NaCd2GaS4 (I-42m)

The starting structure is a calculated one from the Alexandria database (agm004872490).

r2SCAN: meta-GGA DFT, gave the structure
HSE06: hybrid DFT, at the r2SCAN geometry
PBEsol: plane-wave DFT, relaxed for itself
PET-MAD-S 1.6: machine-learned potential, relaxed for itself

Computing times, on virtual CPUs of a shared AMD EPYC server
Method | k-points | One run
r2SCAN | 6×6×6 | 59 s on 1 CPU
PBEsol | 6×6×6 | 27 s on 1 CPU
r2SCAN+D3(BJ) | 6×6×6 | 33 s on 1 CPU
HSE06 | 3×3×3 | 54 s on 1 CPU
DD-r2SCANH | 3×3×3 | 65 s on 1 CPU
PET-MAD-S 1.6 | n/a | under 1 s on 1 CPU
One run is the wall time to compute the 8-atom cell from scratch, at fixed geometry with those k-points, plus any analysis of its bands, orbitals and charges, which differs between methods. One run of DD-r2SCANH leaves out the run for its permittivity.

The formation energy's elemental references include the S8 molecule.

Tetragonal, I-42m (No. 121), with a = 6.085 Å, c = 10.460 Å
Na 2a (0, 0, 0)
S 8i (0.280, 0.280, 0.1208)
Ga 2b (0, 0, 1/2)
Cd 4d (0, 1/2, 1/4)

Na has 4 S at 2.72 Å; Cd has 4 S at 2.55 Å; Ga has 4 S at 2.28 Å.

Property | r2SCAN | HSE06 | PBEsol | PET-MAD-S 1.6
Band gap (eV) | 2.21 | 2.77 | 1.65 | n/a
Formation energy (eV/atom) | −0.981 | n/a | −0.799 | −0.991
Volume per atom (Å³) | 24.21 | n/a | 23.78 | 24.15
Mean static permittivity | 8.2 | n/a | 8.7 | n/a
Bulk modulus (GPa) | n/a | n/a | 50 | 49
Harmonic-mean electron mass (m_e) | 0.210 | n/a | 0.182 | n/a
Harmonic-mean hole mass (m_e) | 0.51 | n/a | 0.44 | n/a
Long-wavelength refractive index | 2.20 | n/a | 2.33 | n/a
Shear modulus (GPa) | n/a | n/a | 15 | 15

In r2SCAN the gap is direct; the valence edge is mainly S p; the conduction edge is mainly Cd s and S s.

At 0 K, r2SCAN finds no imaginary vibration at the zone centre.